Relaxed structures: KZnP

The amount of Hg in KZnP was varied, by putting it in place of one Zn atom in cells of 72, 42 and 24 atoms. In each cell the atoms and the lattice relaxed.

KZnP (P-6m2), relaxed in AM05 (ABINIT):
{"group": "P-6m2", "cell": {"a": 4.04, "c": 5.134}, "sites": [["K", "1a", 0, 0, 0], ["P", "1f", "2/3", "1/3", 0.5], ["Zn", "1d", "1/3", "2/3", 0.5]]}

KZnP (P-6m2), relaxed in LDA (VASP):
{"group": "P-6m2", "cell": {"a": 3.992, "c": 4.952}, "sites": [["K", "1a", 0, 0, 0], ["P", "1f", "2/3", "1/3", 0.5], ["Zn", "1d", "1/3", "2/3", 0.5]]}

KZnP (P-6m2), relaxed in r2SCAN+D4 (our DFT code):
{"group": "P-6m2", "cell": {"a": 4.043, "c": 5.08}, "sites": [["K", "1a", 0, 0, 0], ["P", "1f", "2/3", "1/3", 0.5], ["Zn", "1d", "1/3", "2/3", 0.5]]}

Hg substituting for Zn in KZnP (P-6m2), 4.17% Hg, relaxed in HSE06 (our DFT code):
{"group": "R32", "cell": {"a": 14.181, "c": 30.942}, "sites": [["Hg", "3a", 0, 0, 0], ["K", "18f", 0.0001, 0.3346, 0.9165], ["K", "18f", 0.0001, 0.8321, 0.917], ["K", "18f", 0.0001, 0.8339, 0.2497], ["K", "18f", 0.0002, 0.8337, 0.4168], ["P", "9d", 0, 0.1764, 0], ["P", "9d", 0, 0.6668, 0], ["P", "9e", 0, 0.1666, 0.5], ["P", "9e", 0, 0.6666, 0.5], ["P", "18f", 0, 0.1666, 0.1664], ["P", "18f", 0.0018, 0.1664, 0.3333], ["Zn", "3b", 0, 0, 0.5], ["Zn", "6c", 0, 0, 0.1662], ["Zn", "6c", 0, 0, 0.3333], ["Zn", "9d", 0, 0.5006, 0], ["Zn", "9e", 0, 0.4999, 0.5], ["Zn", "18f", 0, 0.5, 0.8332], ["Zn", "18f", 0.0043, 0.5023, 0.3333]]}

Hg substituting for Zn in KZnP (P-6m2), 4.17% Hg, relaxed in PBEsol (our DFT code):
{"group": "R32", "cell": {"a": 14.009, "c": 30.419}, "sites": [["Hg", "3b", 0, 0, 0.5], ["K", "18f", 0, 0.8338, 0.7497], ["K", "18f", 0.0001, 0.3348, 0.4165], ["K", "18f", 0.0001, 0.8321, 0.417], ["K", "18f", 0.0001, 0.8337, 0.9168], ["P", "9d", 0, 0.1666, 0], ["P", "9d", 0, 0.6666, 0], ["P", "9e", 0, 0.1772, 0.5], ["P", "9e", 0, 0.6668, 0.5], ["P", "18f", 0, 0.1666, 0.6663], ["P", "18f", 0.002, 0.1664, 0.8333], ["Zn", "3a", 0, 0, 0], ["Zn", "6c", 0, 0, 0.1667], ["Zn", "6c", 0, 0, 0.3338], ["Zn", "9d", 0, 0.4999, 0], ["Zn", "9e", 0, 0.5006, 0.5], ["Zn", "18f", 0, 0.5001, 0.3332], ["Zn", "18f", 0.0046, 0.5026, 0.8333]]}

Hg substituting for Zn in KZnP (P-6m2), 4.17% Hg, relaxed in r2SCAN (our DFT code):
{"group": "R32", "cell": {"a": 14.083, "c": 30.704}, "sites": [["Hg", "3b", 0, 0, 0.5], ["K", "18f", 0, 0.8337, 0.0832], ["K", "18f", 0, 0.3349, 0.4164], ["K", "18f", 0.0001, 0.8324, 0.4171], ["K", "18f", 0.0001, 0.8338, 0.2504], ["P", "9d", 0, 0.1666, 0], ["P", "9d", 0, 0.6666, 0], ["P", "9e", 0, 0.1775, 0.5], ["P", "9e", 0, 0.6668, 0.5], ["P", "18f", 0, 0.1666, 0.6662], ["P", "18f", 0.002, 0.1663, 0.8332], ["Zn", "3a", 0, 0, 0], ["Zn", "6c", 0, 0, 0.1668], ["Zn", "6c", 0, 0, 0.3339], ["Zn", "9d", 0, 0.4999, 0], ["Zn", "9e", 0, 0.5006, 0.5], ["Zn", "18f", 0.0001, 0.5001, 0.3331], ["Zn", "18f", 0.0047, 0.5025, 0.8334]]}

Hg substituting for Zn in KZnP (P-6m2), 4.17% Hg, relaxed in r2SCAN+D4 (our DFT code):
{"group": "R32", "cell": {"a": 14.05, "c": 30.473}, "sites": [["Hg", "3a", 0, 0, 0], ["K", "18f", 0, 0.8337, 0.4168], ["K", "18f", 0.0001, 0.8339, 0.7503], ["K", "18f", 0.0001, 0.3351, 0.9164], ["K", "18f", 0.0001, 0.8323, 0.9171], ["P", "9d", 0, 0.1775, 0], ["P", "9d", 0, 0.6668, 0], ["P", "9e", 0, 0.1666, 0.5], ["P", "9e", 0, 0.6666, 0.5], ["P", "18f", 0, 0.1666, 0.1662], ["P", "18f", 0.002, 0.1663, 0.3333], ["Zn", "3b", 0, 0, 0.5], ["Zn", "6c", 0, 0, 0.1661], ["Zn", "6c", 0, 0, 0.3333], ["Zn", "9d", 0, 0.5006, 0], ["Zn", "9e", 0, 0.4999, 0.5], ["Zn", "18f", 0.0001, 0.5001, 0.8331], ["Zn", "18f", 0.0047, 0.5026, 0.3334]]}

Hg substituting for Zn in KZnP (P-6m2), 7.14% Hg, relaxed in HSE06 (our DFT code):
{"group": "P-6", "cell": {"a": 10.854, "c": 10.316}, "sites": [["Hg", "1b", 0, 0, 0.5], ["K", "2i", "2/3", "1/3", 0.2489], ["K", "6l", 0.0957, 0.6186, 0.249], ["K", "6l", 0.2395, 0.0483, 0.2505], ["P", "1c", "1/3", "2/3", 0], ["P", "1d", "1/3", "2/3", 0.5], ["P", "3j", 0.0476, 0.8096, 0], ["P", "3j", 0.4762, 0.0953, 0], ["P", "3k", 0.0511, 0.7992, 0.5], ["P", "3k", 0.4742, 0.0969, 0.5], ["Zn", "1a", 0, 0, 0], ["Zn", "3j", 0.1428, 0.4284, 0], ["Zn", "3j", 0.4284, 0.2857, 0], ["Zn", "3k", 0.1422, 0.4323, 0.5], ["Zn", "3k", 0.4332, 0.2901, 0.5]]}

Hg substituting for Zn in KZnP (P-6m2), 7.14% Hg, relaxed in PBEsol (our DFT code):
{"group": "P-6", "cell": {"a": 10.724, "c": 10.144}, "sites": [["Hg", "1b", 0, 0, 0.5], ["K", "2h", "1/3", "2/3", 0.2489], ["K", "6l", 0.0484, 0.8089, 0.2505], ["K", "6l", 0.4773, 0.0957, 0.2488], ["P", "1e", "2/3", "1/3", 0], ["P", "1f", "2/3", "1/3", 0.5], ["P", "3j", 0.0953, 0.6191, 0], ["P", "3j", 0.2379, 0.0476, 0], ["P", "3k", 0.097, 0.6229, 0.5], ["P", "3k", 0.253, 0.0514, 0.5], ["Zn", "1a", 0, 0, 0], ["Zn", "3j", 0.1427, 0.4284, 0], ["Zn", "3j", 0.4283, 0.2855, 0], ["Zn", "3k", 0.1431, 0.4335, 0.5], ["Zn", "3k", 0.4326, 0.2905, 0.5]]}

Hg substituting for Zn in KZnP (P-6m2), 7.14% Hg, relaxed in r2SCAN (our DFT code):
{"group": "P-6", "cell": {"a": 10.781, "c": 10.235}, "sites": [["Hg", "1b", 0, 0, 0.5], ["K", "2i", "2/3", "1/3", 0.2489], ["K", "6l", 0.0957, 0.6181, 0.2487], ["K", "6l", 0.2391, 0.0483, 0.2508], ["P", "1c", "1/3", "2/3", 0], ["P", "1d", "1/3", "2/3", 0.5], ["P", "3j", 0.0476, 0.8096, 0], ["P", "3j", 0.4761, 0.0953, 0], ["P", "3k", 0.0514, 0.798, 0.5], ["P", "3k", 0.474, 0.097, 0.5], ["Zn", "1a", 0, 0, 0], ["Zn", "3j", 0.1428, 0.4283, 0], ["Zn", "3j", 0.4284, 0.2857, 0], ["Zn", "3k", 0.1422, 0.4327, 0.5], ["Zn", "3k", 0.4336, 0.2906, 0.5]]}

Hg substituting for Zn in KZnP (P-6m2), 7.14% Hg, relaxed in r2SCAN+D4 (our DFT code):
{"group": "P-6", "cell": {"a": 10.756, "c": 10.157}, "sites": [["Hg", "1b", 0, 0, 0.5], ["K", "2h", "1/3", "2/3", 0.2489], ["K", "6l", 0.0483, 0.8092, 0.2508], ["K", "6l", 0.4778, 0.0957, 0.2487], ["P", "1e", "2/3", "1/3", 0], ["P", "1f", "2/3", "1/3", 0.5], ["P", "3j", 0.0953, 0.6192, 0], ["P", "3j", 0.2379, 0.0476, 0], ["P", "3k", 0.097, 0.623, 0.5], ["P", "3k", 0.2535, 0.0515, 0.5], ["Zn", "1a", 0, 0, 0], ["Zn", "3j", 0.1427, 0.4284, 0], ["Zn", "3j", 0.4283, 0.2854, 0], ["Zn", "3k", 0.1431, 0.4336, 0.5], ["Zn", "3k", 0.4326, 0.2905, 0.5]]}

Hg substituting for Zn in KZnP (P-6m2), 12.5% Hg, relaxed in HSE06 (our DFT code):
{"group": "P-6m2", "cell": {"a": 8.238, "c": 10.31}, "sites": [["Hg", "1a", 0, 0, 0], ["K", "2h", "1/3", "2/3", 0.2511], ["K", "6n", 0.3341, 0.1671, 0.2504], ["P", "1e", "2/3", "1/3", 0], ["P", "1f", "2/3", "1/3", 0.5], ["P", "3j", 0.174, 0.348, 0], ["P", "3k", 0.1666, 0.3331, 0.5], ["Zn", "1b", 0, 0, 0.5], ["Zn", "3j", 0.501, 0.002, 0], ["Zn", "3k", 0.0002, 0.5001, 0.5]]}

Hg substituting for Zn in KZnP (P-6m2), 12.5% Hg, relaxed in PBEsol (our DFT code):
{"group": "P-6m2", "cell": {"a": 8.141, "c": 10.135}, "sites": [["Hg", "1a", 0, 0, 0], ["K", "2h", "1/3", "2/3", 0.2515], ["K", "6n", 0.3343, 0.1672, 0.2504], ["P", "1e", "2/3", "1/3", 0], ["P", "1f", "2/3", "1/3", 0.5], ["P", "3j", 0.1746, 0.3492, 0], ["P", "3k", 0.1665, 0.3331, 0.5], ["Zn", "1b", 0, 0, 0.5], ["Zn", "3j", 0.5012, 0.0023, 0], ["Zn", "3k", 0.0001, 0.5001, 0.5]]}

Hg substituting for Zn in KZnP (P-6m2), 12.5% Hg, relaxed in r2SCAN (our DFT code):
{"group": "P-6m2", "cell": {"a": 8.187, "c": 10.225}, "sites": [["Hg", "1a", 0, 0, 0], ["K", "2h", "1/3", "2/3", 0.2518], ["K", "6n", 0.3339, 0.1669, 0.2501], ["P", "1e", "2/3", "1/3", 0], ["P", "1f", "2/3", "1/3", 0.5], ["P", "3j", 0.1748, 0.3496, 0], ["P", "3k", 0.1665, 0.3331, 0.5], ["Zn", "1b", 0, 0, 0.5], ["Zn", "3j", 0.5011, 0.0021, 0], ["Zn", "3k", 0, 0.5, 0.5]]}

Hg substituting for Zn in KZnP (P-6m2), 12.5% Hg, relaxed in LDA (VASP):
{"group": "P-6m2", "cell": {"a": 8.064, "c": 9.896}, "sites": [["Hg", "1a", 0, 0, 0], ["K", "2h", "1/3", "2/3", 0.252], ["K", "6n", 0.3342, 0.1671, 0.2504], ["P", "1e", "2/3", "1/3", 0], ["P", "1f", "2/3", "1/3", 0.5], ["P", "3j", 0.175, 0.35, 0], ["P", "3k", 0.1665, 0.3331, 0.5], ["Zn", "1b", 0, 0, 0.5], ["Zn", "3j", 0.5013, 0.0025, 0], ["Zn", "3k", 0.0001, 0.5, 0.5]]}

Hg substituting for Zn in KZnP (P-6m2), 12.5% Hg, relaxed in r2SCAN+D4 (our DFT code):
{"group": "P-6m2", "cell": {"a": 8.168, "c": 10.144}, "sites": [["Hg", "1a", 0, 0, 0], ["K", "2h", "1/3", "2/3", 0.2519], ["K", "6n", 0.3339, 0.1669, 0.2501], ["P", "1e", "2/3", "1/3", 0], ["P", "1f", "2/3", "1/3", 0.5], ["P", "3j", 0.1748, 0.3497, 0], ["P", "3k", 0.1665, 0.3331, 0.5], ["Zn", "1b", 0, 0, 0.5], ["Zn", "3j", 0.5011, 0.0022, 0], ["Zn", "3k", 0, 0.5, 0.5]]}
